Relaxed structures: BeAl2SiN4

In BeAl2SiN4, every Al atom was replaced by Ga or In. Each began in the structure of BeAl2SiN4, and the atoms and the lattice relaxed within its symmetry.

BeAl2SiN4 (I-42m), relaxed in LDA (GPAW):
{"group": "I-42m", "cell": {"a": 4.198, "c": 8.42}, "sites": [["Al", "4d", 0, 0.5, 0.25], ["Be", "2a", 0, 0, 0], ["N", "8i", 0.2451, 0.2451, 0.6165], ["Si", "2b", 0, 0, 0.5]]}

BeAl2SiN4 (I-42m), relaxed in MS2 (GPAW):
{"group": "I-42m", "cell": {"a": 4.225, "c": 8.469}, "sites": [["Al", "4d", 0, 0.5, 0.25], ["Be", "2a", 0, 0, 0], ["N", "8i", 0.2443, 0.2443, 0.6168], ["Si", "2b", 0, 0, 0.5]]}

BeGa2SiN4 (I-42m), relaxed in LDA (GPAW):
{"group": "I-42m", "cell": {"a": 4.275, "c": 8.593}, "sites": [["Be", "2a", 0, 0, 0], ["Ga", "4d", 0, 0.5, 0.25], ["N", "8i", 0.246, 0.246, 0.6093], ["Si", "2b", 0, 0, 0.5]]}

BeGa2SiN4 (I-42m), relaxed in MS2 (GPAW):
{"group": "I-42m", "cell": {"a": 4.304, "c": 8.671}, "sites": [["Be", "2a", 0, 0, 0], ["Ga", "4d", 0, 0.5, 0.25], ["N", "8i", 0.2454, 0.2454, 0.6088], ["Si", "2b", 0, 0, 0.5]]}

BeIn2SiN4 (I-42m), relaxed in LDA (GPAW):
{"group": "I-42m", "cell": {"a": 4.444, "c": 9.151}, "sites": [["Be", "2a", 0, 0, 0], ["In", "4d", 0, 0.5, 0.25], ["N", "8i", 0.2437, 0.2437, 0.5978], ["Si", "2b", 0, 0, 0.5]]}

BeIn2SiN4 (I-42m), relaxed in MS2 (GPAW):
{"group": "I-42m", "cell": {"a": 4.474, "c": 9.273}, "sites": [["Be", "2a", 0, 0, 0], ["In", "4d", 0, 0.5, 0.25], ["N", "8i", 0.243, 0.243, 0.597], ["Si", "2b", 0, 0, 0.5]]}

BeGa2SiN4 (I-42m), held on the lattice of BeAl2SiN4, relaxed in r2SCAN (VASP):
{"group": "I-42m", "cell": {"a": 4.221, "c": 8.444}, "sites": [["Be", "2a", 0, 0, 0], ["Ga", "4d", 0, 0.5, 0.25], ["N", "8i", 0.246, 0.246, 0.6106], ["Si", "2b", 0, 0, 0.5]]}

BeGa2SiN4 (I-42m), held on the lattice of BeAl2SiN4, relaxed in PBEsol (Quantum ESPRESSO):
{"group": "I-42m", "cell": {"a": 4.224, "c": 8.465}, "sites": [["Be", "2a", 0, 0, 0], ["Ga", "4d", 0, 0.5, 0.25], ["N", "8i", 0.2472, 0.2472, 0.6106], ["Si", "2b", 0, 0, 0.5]]}

BeGa2SiN4 (I-42m), held on the lattice of BeAl2SiN4, relaxed in LDA (GPAW):
{"group": "I-42m", "cell": {"a": 4.198, "c": 8.419}, "sites": [["Be", "2a", 0, 0, 0], ["Ga", "4d", 0, 0.5, 0.25], ["N", "8i", 0.2484, 0.2484, 0.6082], ["Si", "2b", 0, 0, 0.5]]}

BeGa2SiN4 (I-42m), held on the lattice of BeAl2SiN4, relaxed in MS2 (GPAW):
{"group": "I-42m", "cell": {"a": 4.225, "c": 8.469}, "sites": [["Be", "2a", 0, 0, 0], ["Ga", "4d", 0, 0.5, 0.25], ["N", "8i", 0.2479, 0.2479, 0.6077], ["Si", "2b", 0, 0, 0.5]]}
